Relaxed structures: CuGeO3

Shear strain was applied to CuGeO3 between [001] and [100]. The strain is the decrease of the right angle between them, in hundredths of a radian. Only the atoms relaxed in the strained cells.

CuGeO3 (Pmma), +1.5% shear strain between [001] and [100], spin-polarized, relaxed in r2SCAN+D3(BJ) (VASP):
{"group": "P2/m", "cell": {"a": 4.843, "b": 2.944, "c": 8.21, "beta": 90.86}, "sites": [["Cu", "1a", 0, 0, 0], ["Cu", "1c", 0, 0, 0.5], ["Ge", "2n", 0.4345, 0.5, 0.7524], ["O", "2m", 0.3585, 0, 0.2466], ["O", "2n", 0.2237, 0.5, 0.9234], ["O", "2n", 0.2261, 0.5, 0.5768]]}

CuGeO3 (Pmma), +1.5% shear strain between [001] and [100], spin-polarized, relaxed in rev-vdW-DF2 (VASP):
{"group": "P2/m", "cell": {"a": 4.923, "b": 2.972, "c": 8.277, "beta": 90.86}, "sites": [["Cu", "1a", 0, 0, 0], ["Cu", "1c", 0, 0, 0.5], ["Ge", "2n", 0.4292, 0.5, 0.7524], ["O", "2m", 0.3652, 0, 0.247], ["O", "2n", 0.2226, 0.5, 0.9255], ["O", "2n", 0.2245, 0.5, 0.5748]]}

CuGeO3 (Pmma), +3% shear strain between [001] and [100], spin-polarized, relaxed in r2SCAN+D3(BJ) (VASP):
{"group": "P2/m", "cell": {"a": 4.843, "b": 2.944, "c": 8.211, "beta": 91.72}, "sites": [["Cu", "1a", 0, 0, 0], ["Cu", "1c", 0, 0, 0.5], ["Ge", "2n", 0.4345, 0.5, 0.7547], ["O", "2m", 0.3586, 0, 0.2434], ["O", "2n", 0.2225, 0.5, 0.9234], ["O", "2n", 0.2274, 0.5, 0.5768]]}

CuGeO3 (Pmma), +3% shear strain between [001] and [100], spin-polarized, relaxed in rev-vdW-DF2 (VASP):
{"group": "P2/m", "cell": {"a": 4.923, "b": 2.972, "c": 8.278, "beta": 91.72}, "sites": [["Cu", "1a", 0, 0, 0], ["Cu", "1c", 0, 0, 0.5], ["Ge", "2n", 0.4293, 0.5, 0.7549], ["O", "2m", 0.3651, 0, 0.2439], ["O", "2n", 0.2217, 0.5, 0.9256], ["O", "2n", 0.2255, 0.5, 0.5751]]}

CuGeO3 (Pmma), +4.5% shear strain between [001] and [100], spin-polarized, relaxed in r2SCAN+D3(BJ) (VASP):
{"group": "P2/m", "cell": {"a": 4.844, "b": 2.944, "c": 8.212, "beta": 92.58}, "sites": [["Cu", "1a", 0, 0, 0], ["Cu", "1c", 0, 0, 0.5], ["Ge", "2n", 0.4346, 0.5, 0.7574], ["O", "2m", 0.3585, 0, 0.2402], ["O", "2n", 0.2218, 0.5, 0.9239], ["O", "2n", 0.2281, 0.5, 0.5775]]}

CuGeO3 (Pmma), +4.5% shear strain between [001] and [100], spin-polarized, relaxed in rev-vdW-DF2 (VASP):
{"group": "P2/m", "cell": {"a": 4.924, "b": 2.972, "c": 8.279, "beta": 92.58}, "sites": [["Cu", "1a", 0, 0, 0], ["Cu", "1c", 0, 0, 0.5], ["Ge", "2n", 0.4294, 0.5, 0.7573], ["O", "2m", 0.365, 0, 0.2409], ["O", "2n", 0.2208, 0.5, 0.9257], ["O", "2n", 0.2265, 0.5, 0.5753]]}
